Relaxed structures: CuPt2FeO4

Biaxial strain was applied to CuPt2FeO4 in the (010) plane. Positive strain is tensile. Indices refer to the conventional cell of the ordered crystal (C2/m). On the hexagonal axes of the simpler crystal in which Fe and Cu aren't told apart, (010) is of the type {11-20}. The atoms and the rest of the lattice relaxed, so that the only stress is the imposed one.

CuPt2FeO4 (C2/m), +1.5% biaxial strain in the (010) plane, spin-polarized, relaxed in PBE (VASP):
{"group": "C2/m", "cell": {"a": 12.459, "b": 2.784, "c": 5.32, "beta": 99.5}, "sites": [["Cu", "2c", 0, 0, 0.5], ["Fe", "2b", 0, 0.5, 0], ["O", "4i", 0.0823, 0.5, 0.7148], ["O", "4i", 0.0893, 0, 0.1712], ["Pt", "4i", 0.247, 0.5, 0.7677]]}

CuPt2FeO4 (C2/m), +3% biaxial strain in the (010) plane, spin-polarized, relaxed in PBE (VASP):
{"group": "C2/m", "cell": {"a": 12.644, "b": 2.759, "c": 5.399, "beta": 99.5}, "sites": [["Cu", "2c", 0, 0, 0.5], ["Fe", "2b", 0, 0.5, 0], ["O", "4i", 0.0827, 0.5, 0.7165], ["O", "4i", 0.09, 0, 0.1693], ["Pt", "4i", 0.2468, 0.5, 0.7708]]}

CuPt2FeO4 (C2/m), +3% biaxial strain in the (010) plane, other dimensions held, spin-polarized, relaxed in PBE (VASP):
{"group": "C2/m", "cell": {"a": 12.644, "b": 2.815, "c": 5.399, "beta": 99.5}, "sites": [["Cu", "2c", 0, 0, 0.5], ["Fe", "2b", 0, 0.5, 0], ["O", "4i", 0.0823, 0.5, 0.7147], ["O", "4i", 0.0896, 0, 0.1661], ["Pt", "4i", 0.2468, 0.5, 0.7722]]}
